Computed properties of Ti2Pt6B (Fm-3m)

This crystal was derived from Ti2Co6B (Fm-3m) by replacing Co by Pt.

Method
The geometry is from r2SCAN (VASP, 520 eV cutoff) under symmetry constraints. Values from PBEsol (VASP) and the machine-learned potential MACE-MPA-0 follow a separate relaxation.

Computing times, on virtual CPUs of a shared Intel Xeon server
Method | k-points | One run
r2SCAN (VASP) | 8×8×8 | not given
PBEsol (VASP) | 8×8×8 | not given
MS2 (GPAW) | 8×8×8 | 7.5 min on 8 CPUs
TM (VASP) | 8×8×8 | not given
MACE-MPA-0 | n/a | under 1 s on 1 CPU
PBEsol+DMFT (w2dynamics) | 12×12×12 | not given
One run is the wall time to compute the 9-atom cell from scratch, at fixed geometry with those k-points, plus any analysis of its bands, orbitals and charges, which differs between methods. DMFT's k-points and times are for primitive cells, which can have fewer atoms, and one run covers its bands and all the iterations of its loop.

A machine-learned potential finds that this structure, once disturbed, distorts and gains at least 125 meV per atom. r2SCAN tends to overstate a metal's moments. Optical values are for the mean permittivity over polarisations, from direct transitions, broadened by 0.1 eV or more, and lack excitons, local fields and phonons. They have a k-mesh of their own (12×12×12), which can leave them a few per cent off. Free electrons have Gaussian fillings of 0.2 eV here, and an assumed damping of 0.1 eV. In tests on known metals, the reflectance of orange or red light was typically 5 points off, but up to 30 in coloured ones such as copper and gold. Bulk Ti2Pt6B was computed with parallel spins. At its relaxed geometry under PBEsol, the lower of two antiparallel starts ends within 15 meV per magnetic atom, so the true order is left open. That test may not hold for r2SCAN, which finds much larger moments.

Structure
The crystal is cubic (Fm-3m). Its primitive cell in fractional coordinates:
a, b, c = 5.726, 5.726, 5.726 Å; α, β, γ = 60°, 60°, 60°
B 0 0 0
Ti 0.25 0.25 0.25
Ti 0.75 0.75 0.75
Pt 0.7415 0.2585 0.2585
Pt 0.2585 0.7415 0.7415
Pt 0.2585 0.7415 0.2585
Pt 0.7415 0.2585 0.7415
Pt 0.2585 0.2585 0.7415
Pt 0.7415 0.7415 0.2585

Properties
Property | Method and value
Formation energy (eV/atom) | r2SCAN gives −0.640, PBEsol gives −0.589, MACE-MPA-0 gives −0.616
Spin moment per atom (μB) | r2SCAN gives 0.32, PBEsol gives 0.29
Volume per atom (Å³) | r2SCAN gives 14.75, PBEsol gives 14.45, MACE-MPA-0 gives 14.87
Reflectance at 589 nm (%) | r2SCAN gives 59.4, PBEsol gives 55.7

It has no band gap in r2SCAN, and the states at the Fermi level are mainly Ti d and Pt d. In Quantum ESPRESSO, PBEsol converged to another spin state. Dynamical mean-field theory (PBEsol+DMFT in w2dynamics; U = 3.7 eV and J = 0.57 eV on Ti d) describes the paramagnet at 600 K. Such results depend on U and J. The paramagnet is a Fermi liquid. It has a mass enhancement of 1.3 and no large unscreened d moment.

Stability
At 0 K, MACE-MPA-0 finds a vibration that is very soft or unstable.